Relaxed structures: La2AgSn2

Films of La2AgSn2 with (100) faces were cut to different thicknesses. Each has the bulk's composition, and bare surfaces. Indices refer to the conventional cell of the ordered crystal (P4/mbm). The in-plane lattice was held at the bulk's, and all atoms relaxed.

La2AgSn2 (P4/mbm), relaxed in PBEsol:
{"group": "P4/mbm", "cell": {"a": 7.576, "c": 4.842}, "sites": [["Ag", "2b", 0, 0, 0.5], ["La", "4g", 0.1703, 0.6703, 0], ["Sn", "4h", 0.1358, 0.3642, 0.5]]}

The (100) surface of La2AgSn2 (P4/mbm), 7.6 Å film, relaxed in r2SCAN:
10
Lattice="7.7759 0 0 0 4.8339 0 0 0 19.3696" pbc="T T F"
La 5.011 0 6.331
Sn 2.786 2.417 6.553
Ag 0.207 2.417 8.111
Sn 5.072 2.417 8.5
La 2.476 0 8.963
La 6.364 0 10.407
Sn 1.184 2.417 10.87
Ag 4.095 2.417 11.259
Sn 6.673 2.417 12.816
La 1.123 0 13.039

The (100) surface of La2AgSn2 (P4/mbm), 7.6 Å film, relaxed in PBEsol:
10
Lattice="7.5759 0 0 0 4.8418 0 0 0 19.3696" pbc="T T F"
La 4.999 0 6.473
Sn 2.713 2.421 6.584
Ag 0.152 2.421 8.068
Sn 4.907 2.421 8.594
La 2.381 0 8.922
La 6.169 0 10.448
Sn 1.119 2.421 10.776
Ag 3.939 2.421 11.301
Sn 6.501 2.421 12.785
La 1.211 0 12.896

The (100) surface of La2AgSn2 (P4/mbm), 11.4 Å film, relaxed in r2SCAN:
15
Lattice="7.7759 0 0 0 4.8339 0 0 0 23.1582" pbc="T T F"
La 4.98 0 6.241
Sn 2.765 2.417 6.453
Ag 0.121 2.417 7.922
Sn 5.015 2.417 8.452
La 2.466 0 8.864
La 6.339 0 10.24
Sn 1.102 2.417 10.623
Ag 3.888 2.417 11.579
Sn 6.674 2.417 12.535
La 1.437 0 12.918
La 5.31 0 14.294
Sn 2.761 2.417 14.706
Ag 7.655 2.417 15.236
Sn 5.011 2.417 16.705
La 2.796 0 16.917

The (100) surface of La2AgSn2 (P4/mbm), 11.4 Å film, relaxed in PBEsol:
15
Lattice="7.5759 0 0 0 4.8418 0 0 0 23.1582" pbc="T T F"
La 5.024 0 6.566
Sn 2.704 2.421 6.585
Ag 7.568 2.421 7.999
Sn 4.733 2.421 8.742
La 2.317 0 8.859
La 6.195 0 10.304
Sn 1.083 2.421 10.619
Ag 3.788 2.421 11.579
Sn 6.493 2.421 12.539
La 1.381 0 12.854
La 5.259 0 14.299
Sn 2.843 2.421 14.416
Ag 0.008 2.421 15.159
La 2.551 0 16.592
Sn 4.871 2.421 16.573

The (100) surface of La2AgSn2 (P4/mbm), 15.2 Å film, relaxed in r2SCAN:
20
Lattice="7.7759 0 0 0 4.8339 0 0 0 26.9469" pbc="T T F"
La 5.073 0 6.313
Sn 2.816 2.417 6.453
Ag 0.069 2.417 7.91
Sn 4.946 2.417 8.548
La 2.457 0 8.817
La 6.391 0 10.196
Sn 1.116 2.417 10.582
Ag 3.949 2.417 11.476
Sn 6.771 2.417 12.569
La 1.403 0 12.853
La 5.291 0 14.094
Sn 2.883 2.417 14.377
Ag 0.061 2.417 15.471
Sn 5.004 2.417 16.365
La 2.503 0 16.751
La 6.345 0 18.13
Sn 1.058 2.417 18.399
Ag 3.957 2.417 19.037
Sn 6.704 2.417 20.494
La 1.185 0 20.634

The (100) surface of La2AgSn2 (P4/mbm), 15.2 Å film, relaxed in PBEsol:
20
Lattice="7.5759 0 0 0 4.8418 0 0 0 26.9469" pbc="T T F"
La 5.036 0 6.557
Sn 2.725 2.421 6.612
Ag 0.035 2.421 8.011
Sn 4.785 2.421 8.746
La 2.384 0 8.894
La 6.236 0 10.302
Sn 1.108 2.421 10.633
Ag 3.847 2.421 11.546
Sn 6.584 2.421 12.622
La 1.352 0 12.853
La 5.14 0 14.094
Sn 2.796 2.421 14.325
Ag 0.059 2.421 15.401
Sn 4.896 2.421 16.313
La 2.448 0 16.645
La 6.172 0 18.053
Sn 0.997 2.421 18.201
Ag 3.823 2.421 18.936
Sn 6.513 2.421 20.335
La 1.248 0 20.39
